Trigonal PtNiPb2O6 from first principles

The starting structure is a calculated one from the Alexandria database (agm004947821).

Method
VASP relaxed the cell in r2SCAN, with PBE PAW potentials (O, Ni, Pt, Pb_d), a 520 eV cutoff, Gaussian smearing of 0.1 eV. That geometry also served for mTASK (VASP). A copy was also relaxed with PBEsol (VASP) and the machine-learned potential PET-OMat-S.

Computing times, on virtual CPUs of a shared Intel Xeon server
Method | k-points | One run
r2SCAN (VASP) | 7×7×7 | not given
r2SCAN (GPAW) | 7×7×7 | 11 min on 8 CPUs
PBEsol (VASP) | 7×7×7 | not given
mTASK (VASP) | 7×7×7 | not given
HSE06 (VASP) | 6×6×6 | not given
PET-OMat-S | n/a | under 1 s on 1 CPU
PBEsol+DMFT (w2dynamics) | 8×8×8 | not given
One run is the wall time to compute the 10-atom cell from scratch, at fixed geometry with those k-points, plus any analysis of its bands, orbitals and charges, which differs between methods. HSE06 (VASP) takes its exact exchange from every second k-point along each axis. DMFT's k-points and times are for primitive cells, which can have fewer atoms, and one run covers its bands and all the iterations of its loop.

r2SCAN tends to overstate a metal's moments. Spin-orbit coupling is left out of the properties listed below, though the crystal holds Pb and Pt. mTASK is a more strongly nonlocal form of the meta-GGA TASK, made for the gaps of low-dimensional materials. The density of states is a broadened average over interpolated bands, and can be 20% or more from the value at the Fermi level itself. The spins were started parallel, and another order may lie lower.

Structure
The crystal is trigonal (R3). Its primitive cell in POSCAR format:
PtNiPb2O6
1.0
2.7889 1.6102 4.6372
-2.7889 1.6102 4.6372
0 -3.2203 4.6372
O Ni Pt Pb
6 1 1 2
Direct
0.4313 0.059 0.647
0.059 0.647 0.4313
0.647 0.4313 0.059
0.5645 0.9719 0.1188
0.9719 0.1188 0.5645
0.1188 0.5645 0.9719
0.7831 0.7831 0.7831
0.2924 0.2924 0.2924
0.0027 0.0027 0.0027
0.5259 0.5259 0.5259

Properties
Property | Method and value
Band gap (eV) | r2SCAN gives 0.00, PBEsol gives 0.00, mTASK gives 0.12
Formation energy (eV/atom) | r2SCAN gives −0.960
Spin moment per atom (μB) | r2SCAN gives 0.20, PBEsol gives 0.12, mTASK gives 0.20
Volume per atom (Å³) | r2SCAN gives 12.49, PET-OMat-S gives 13.01
Bulk modulus (GPa) | PET-OMat-S gives 101
Density of states at E_F (states/eV per atom) | r2SCAN gives 0.23, PBEsol gives 0.54

It has no band gap in r2SCAN. Dynamical mean-field theory (PBEsol+DMFT in w2dynamics; U = 8.9 eV and J = 0.93 eV on Ni d; a static U of 8 eV on O p) describes the paramagnet at 600 K. Such results depend on U and J, and a gap is typically 0.6 eV off. The paramagnet is an insulator, whose states are 2% Ni d just below the gap and 3% just above. It has a gap of about 0.4 eV and unscreened d moments of up to 1.8 μB.

Stability
At 0 K, PET-OMat-S finds no imaginary vibration in a supercell of 80 atoms.